Relaxed structures: ZrSe2Br2

Sheets with different numbers of (001) layers were taken from layered ZrSe2Br2, stacked as in the bulk. Indices refer to the conventional cell of the ordered crystal (P-1). Each sheet stands free in vacuum, and its atoms and in-plane lattice relaxed.

ZrSe2Br2 (P-1), relaxed in rVV10 (our DFT code):
{"group": "P-1", "cell": {"a": 6.853, "b": 7.164, "c": 7.311, "alpha": 91.4, "beta": 112.18, "gamma": 118.53}, "sites": [["Br", "2i", 0.1661, 0.9854, 0.2445], ["Br", "2i", 0.2581, 0.8541, 0.7541], ["Se", "2i", 0.2749, 0.5334, 0.1194], ["Se", "2i", 0.3318, 0.4126, 0.6683], ["Zr", "2i", 0.3568, 0.2187, 0.9986]]}

A sheet of ZrSe2Br2 (P-1), 1 layer, relaxed in HSE06+D3 (VASP):
10
Lattice="7.0824 -0.0225 0 -3.2545 5.9813 0 0 0 17.3476" pbc="T T F"
Se 1.954 2.906 6.546
Br 6.463 0.144 7.077
Br -1.431 3.602 7.077
Se 2.84 1.277 7.924
Zr 0.372 2.14 8.674
Zr 3.456 3.819 8.674
Se 0.988 4.682 9.423
Br 5.259 2.357 10.271
Br -2.635 5.814 10.271
Se 1.874 3.053 10.802

A sheet of ZrSe2Br2 (P-1), 1 layer, relaxed in rVV10 (our DFT code):
10
Lattice="7.157 0.001 0 -3.2689 6.0078 0 0 0 17.3476" pbc="T T F"
Se 1.978 2.942 6.502
Br 6.491 0.192 7.053
Br -1.433 3.666 7.053
Se 2.892 1.263 7.907
Zr 0.385 2.156 8.674
Zr 3.504 3.853 8.674
Se 0.997 4.746 9.44
Br 5.321 2.342 10.294
Br -2.603 5.817 10.294
Se 1.91 3.067 10.846

A sheet of ZrSe2Br2 (P-1), 1 layer, relaxed in r2SCAN+D3(BJ) (our DFT code):
10
Lattice="7.0948 -0.0123 0 -3.2516 5.976 0 0 0 17.3476" pbc="T T F"
Se 1.959 2.914 6.536
Br 6.451 0.17 7.074
Br -1.43 3.627 7.074
Se 2.853 1.27 7.911
Zr 0.374 2.14 8.674
Zr 3.469 3.824 8.674
Se 0.99 4.694 9.437
Br 5.273 2.336 10.273
Br -2.608 5.793 10.273
Se 1.885 3.05 10.812

A sheet of ZrSe2Br2 (P-1), 2 layers, relaxed in HSE06+D3 (VASP):
20
Lattice="7.0811 -0.0213 0 -3.253 5.9779 0 0 0 23.9007" pbc="T T F"
Se 1.984 2.914 6.409
Br 6.493 0.154 6.94
Br -1.393 3.607 6.943
Se 2.877 1.282 7.78
Zr 0.411 2.144 8.538
Zr 3.488 3.825 8.534
Se 1.022 4.685 9.296
Br 5.29 2.359 10.129
Br -2.585 5.81 10.124
Se 1.918 3.052 10.662
Se 5.33 0.135 13.239
Br 1.957 0.828 13.772
Br -0.501 3.377 13.777
Se 2.973 4.48 14.605
Zr -0.244 1.065 15.362
Zr 0.507 5.34 15.366
Se 4.371 1.905 16.121
Br 0.755 3.033 16.961
Br -1.693 5.579 16.958
Se 5.263 0.273 17.491

A sheet of ZrSe2Br2 (P-1), 2 layers, relaxed in rVV10 (our DFT code):
20
Lattice="7.1596 0.0004 0 -3.2705 6.0136 0 0 0 23.9007" pbc="T T F"
Se 1.98 2.947 6.489
Br 6.502 0.195 7.041
Br -1.422 3.667 7.045
Se 2.905 1.267 7.887
Zr 0.4 2.156 8.664
Zr 3.506 3.862 8.656
Se 1.003 4.751 9.434
Br 5.326 2.345 10.277
Br -2.573 5.81 10.265
Se 1.928 3.072 10.836
Se 5.41 0.162 13.065
Br 2.011 0.889 13.623
Br -0.519 3.438 13.635
Se 3.064 4.497 14.467
Zr -0.222 1.078 15.236
Zr 0.561 5.386 15.245
Se 4.433 1.967 16.014
Br 0.836 3.04 16.86
Br -1.67 5.58 16.856
Se 5.357 0.287 17.412

A sheet of ZrSe2Br2 (P-1), 2 layers, relaxed in r2SCAN+D3(BJ) (our DFT code):
20
Lattice="7.0937 -0.0127 0 -3.2514 5.9748 0 0 0 23.9007" pbc="T T F"
Se 1.966 2.924 6.5
Br 6.462 0.181 7.039
Br -1.412 3.635 7.042
Se 2.869 1.278 7.867
Zr 0.394 2.146 8.641
Zr 3.478 3.834 8.634
Se 1.003 4.701 9.413
Br 5.282 2.339 10.23
Br -2.575 5.789 10.223
Se 1.91 3.054 10.776
Se 5.354 0.143 13.125
Br 1.982 0.857 13.671
Br -0.506 3.395 13.677
Se 3.01 4.471 14.488
Zr -0.223 1.064 15.26
Zr 0.535 5.337 15.267
Se 4.395 1.919 16.034
Br 0.803 3.016 16.862
Br -1.669 5.549 16.858
Se 5.298 0.272 17.401
